Relaxed structures: SiO2

In SiO2, every O atom was replaced by S or Se. Each began in the structure of SiO2, and the atoms and the lattice relaxed within its symmetry.

SiO2 (P6322), relaxed in optB86b-vdW (VASP):
{"group": "P6_322", "cell": {"a": 5.003, "c": 8.626}, "sites": [["O", "2c", "1/3", "2/3", 0.25], ["O", "6g", 0, 0.3984, 0], ["Si", "4f", "1/3", "2/3", 0.0631]]}

SiO2 (P6322), relaxed in r2SCAN+rVV10 (our DFT code):
{"group": "P6_322", "cell": {"a": 4.985, "c": 8.565}, "sites": [["O", "2c", "1/3", "2/3", 0.25], ["O", "6g", 0, 0.4032, 0], ["Si", "4f", "1/3", "2/3", 0.0631]]}

SiO2 (P6322), relaxed in PBEsol0 (VASP):
{"group": "P6_322", "cell": {"a": 5.07, "c": 8.532}, "sites": [["O", "2c", "1/3", "2/3", 0.25], ["O", "6g", 0, 0.4255, 0], ["Si", "4f", "1/3", "2/3", 0.0628]]}

SiO2 (P6322), relaxed in BLYP (SIESTA):
{"group": "P6_322", "cell": {"a": 5.062, "c": 8.728}, "sites": [["O", "2c", "1/3", "2/3", 0.25], ["O", "6g", 0, 0.3966, 0], ["Si", "4f", "1/3", "2/3", 0.0628]]}

SiS2 (P6322), unstable to distortion according to a learned potential, relaxed in HSE06 (our DFT code):
{"group": "P6_322", "cell": {"a": 5.936, "c": 11.029}, "sites": [["S", "2c", "1/3", "2/3", 0.25], ["S", "6g", 0, 0.3164, 0], ["Si", "4f", "1/3", "2/3", 0.0594]]}

SiS2 (P6322), unstable to distortion according to a learned potential, relaxed in PBEsol (our DFT code):
{"group": "P6_322", "cell": {"a": 5.888, "c": 11.072}, "sites": [["S", "2c", "1/3", "2/3", 0.25], ["S", "6g", 0, 0.3093, 0], ["Si", "4f", "1/3", "2/3", 0.0594]]}

SiS2 (P6322), unstable to distortion according to a learned potential, relaxed in optB86b-vdW (VASP):
{"group": "P6_322", "cell": {"a": 5.918, "c": 11.071}, "sites": [["S", "2c", "1/3", "2/3", 0.25], ["S", "6g", 0, 0.3098, 0], ["Si", "4f", "1/3", "2/3", 0.0589]]}

SiS2 (P6322), unstable to distortion according to a learned potential, relaxed in r2SCAN+rVV10 (our DFT code):
{"group": "P6_322", "cell": {"a": 5.911, "c": 11.024}, "sites": [["S", "2c", "1/3", "2/3", 0.25], ["S", "6g", 0, 0.3138, 0], ["Si", "4f", "1/3", "2/3", 0.0593]]}

SiS2 (P6322), unstable to distortion according to a learned potential, relaxed in PBEsol0 (VASP):
{"group": "P6_322", "cell": {"a": 5.864, "c": 10.968}, "sites": [["S", "2c", "1/3", "2/3", 0.25], ["S", "6g", 0, 0.3122, 0], ["Si", "4f", "1/3", "2/3", 0.0594]]}

SiS2 (P6322), unstable to distortion according to a learned potential, relaxed in BLYP (SIESTA):
{"group": "P6_322", "cell": {"a": 6.121, "c": 11.397}, "sites": [["S", "2c", "1/3", "2/3", 0.25], ["S", "6g", 0, 0.3165, 0], ["Si", "4f", "1/3", "2/3", 0.0599]]}

SiSe2 (P6322), unstable to distortion according to a learned potential, relaxed in HSE06 (our DFT code):
{"group": "P6_322", "cell": {"a": 6.297, "c": 11.796}, "sites": [["Se", "2c", "1/3", "2/3", 0.25], ["Se", "6g", 0, 0.309, 0], ["Si", "4f", "1/3", "2/3", 0.0592]]}

SiSe2 (P6322), unstable to distortion according to a learned potential, relaxed in PBEsol (our DFT code):
{"group": "P6_322", "cell": {"a": 6.242, "c": 11.874}, "sites": [["Se", "2c", "1/3", "2/3", 0.25], ["Se", "6g", 0, 0.3018, 0], ["Si", "4f", "1/3", "2/3", 0.0595]]}

SiSe2 (P6322), unstable to distortion according to a learned potential, relaxed in optB86b-vdW (VASP):
{"group": "P6_322", "cell": {"a": 6.296, "c": 11.915}, "sites": [["Se", "2c", "1/3", "2/3", 0.25], ["Se", "6g", 0, 0.3019, 0], ["Si", "4f", "1/3", "2/3", 0.0588]]}

SiSe2 (P6322), unstable to distortion according to a learned potential, relaxed in r2SCAN+rVV10 (our DFT code):
{"group": "P6_322", "cell": {"a": 6.272, "c": 11.794}, "sites": [["Se", "2c", "1/3", "2/3", 0.25], ["Se", "6g", 0, 0.3067, 0], ["Si", "4f", "1/3", "2/3", 0.059]]}

SiSe2 (P6322), unstable to distortion according to a learned potential, relaxed in PBEsol0 (VASP):
{"group": "P6_322", "cell": {"a": 6.215, "c": 11.713}, "sites": [["Se", "2c", "1/3", "2/3", 0.25], ["Se", "6g", 0, 0.3049, 0], ["Si", "4f", "1/3", "2/3", 0.0593]]}

SiSe2 (P6322), unstable to distortion according to a learned potential, relaxed in BLYP (SIESTA):
{"group": "P6_322", "cell": {"a": 6.546, "c": 12.321}, "sites": [["Se", "2c", "1/3", "2/3", 0.25], ["Se", "6g", 0, 0.3118, 0], ["Si", "4f", "1/3", "2/3", 0.06]]}
